Crystal record: Li6MnCl8 (Fm-3m)

Li6MnCl8 was built from Li6CoCl8 (Fm-3m) by replacing Co by Mn.

Method
The geometry is from PBE (VASP, 520 eV cutoff) under symmetry constraints. Single-point runs followed with r2SCAN (VASP). Values from the machine-learned potential MACE-MPA-0 follow a separate relaxation.

Computing times, on virtual CPUs of a shared server
Method | k-points | One run
PBE (VASP) | 6×6×6 | 3.5 min on 8 CPUs
r2SCAN (VASP) | 6×6×6 | 33 min on 6 CPUs
MACE-MPA-0 | n/a | 1 s on 1 CPU
One run is the wall time to compute the 15-atom cell from scratch, at fixed geometry with those k-points, plus any analysis of its bands, orbitals and charges, which differs between methods.

The formation energy's elemental references include antiferromagnetic fcc Mn. The spins were started parallel, and another order may lie lower.

Properties
Property | Method and value
Band gap (eV) | PBE gives 2.28, r2SCAN gives 3.52
Formation energy (eV/atom) | PBE gives −1.699, MACE-MPA-0 gives −1.776
Spin moment per atom (μB) | PBE gives 0.33, r2SCAN gives 0.33
Volume per atom (Å³) | PBE gives 18.53, MACE-MPA-0 gives 18.89
Bulk modulus (GPa) | MACE-MPA-0 gives 34

In PBE the valence edge is mainly Mn d and Cl p; the conduction edge is mainly Mn d.

Stability
At 0 K, MACE-MPA-0 finds no imaginary vibration at the zone centre.

Structure
{"space_group": "Fm-3m (No. 225)", "abc_angstrom": [10.36, 10.36, 10.36], "angles": [90, 90, 90], "sites": [["Li", "24d", 0, 0.25, 0.25], ["Cl", "8c", 0.25, 0.25, 0.25], ["Cl", "24e", 0, 0, 0.2436], ["Mn", "4a", 0, 0, 0]]}

Li has 6 Cl at 2.59 Å; Mn has 6 Cl at 2.52 Å.